Crystal record: FeIr2 (P-3m1)

The starting structure is a calculated one from the Alexandria database (agm004122541).

How was it computed?
The geometry is from r2SCAN (our DFT code, 500 eV cutoff) under symmetry constraints. Single-point runs followed with the hybrid HSE06 (our DFT code). Values from PBEsol (our DFT code) and the machine-learned potential MACE-MPA-0 follow a separate relaxation.

Computing times, on virtual CPUs of a shared AMD EPYC server
Method | k-points | One run
r2SCAN (our DFT code) | 17×17×6 | 47 s on 1 CPU
r2SCAN (VASP) | 17×17×6 | not given
PBEsol (our DFT code) | 17×17×6 | 32 s on 1 CPU
MGGAC (VASP) | 17×17×6 | not given
r2SCAN (our DFT code, second run) | 17×17×6 | 37 s on 1 CPU
HSE06 (our DFT code) | 16×16×6 | 46 s on 8 CPUs
MACE-MPA-0 | n/a | under 1 s on 1 CPU
PBEsol+DMFT (w2dynamics) | 14×14×6 | not given
One run is the wall time to compute the 3-atom cell from scratch, at fixed geometry with those k-points, plus any analysis of its bands, orbitals and charges, which differs between methods. DMFT's k-points and times are for primitive cells, which can have fewer atoms, and one run covers its bands and all the iterations of its loop.

r2SCAN tends to overstate a metal's moments. HSE06 tends to make a metal's bands too wide and its moments too large, so a GGA is often nearer to measurement. The density of states is a broadened average over interpolated bands, and can be 20% or more from the value at the Fermi level itself. Bulk FeIr2 was computed with parallel spins. At its relaxed geometry under PBEsol, the lower of two antiparallel starts ends within 15 meV per magnetic atom, so the true order is left open. That test may not hold for r2SCAN, which finds much larger moments.

Where are the atoms?
The crystal is trigonal (P-3m1). Its primitive cell in POSCAR format:
FeIr2
1.0
2.6981 0 0
-1.349 2.3366 0
0 0 6.4716
Fe Ir
1 2
Direct
0 0 0
0.3333 0.6667 0.3234
0.6667 0.3333 0.6766

What is known of its stability?
At 0 K, PBEsol finds no imaginary vibration at the zone centre.

What does the calculation predict?
Formation energy (eV/atom): r2SCAN gives −0.045, PBEsol gives −0.020, MACE-MPA-0 gives −0.022
Spin moment per atom (μB): r2SCAN gives 1.00, HSE06 gives 1.18, PBEsol gives 0.78
Volume per atom (Å³): r2SCAN gives 13.60, PBEsol gives 13.19, MACE-MPA-0 gives 13.72
Bulk modulus (GPa): PBEsol gives 304, MACE-MPA-0 gives 284
Density of states at E_F (states/eV per atom): r2SCAN gives 0.86, HSE06 gives 0.64, PBEsol gives 1.00
Shear modulus (GPa): PBEsol gives 192, MACE-MPA-0 gives 151

It has no band gap in r2SCAN, and the states at the Fermi level are mainly Ir d and Fe d. It has none in HSE06 either. Dynamical mean-field theory (PBEsol+DMFT in w2dynamics; U = 6.6 eV and J = 0.82 eV on Fe d) describes the paramagnet at 600 K. Such results depend on U and J. The paramagnet is a metal whose quasiparticles are damped, so its mass enhancement is rough. It has a mass enhancement of 2.8 and unscreened d moments of up to 1.8 μB.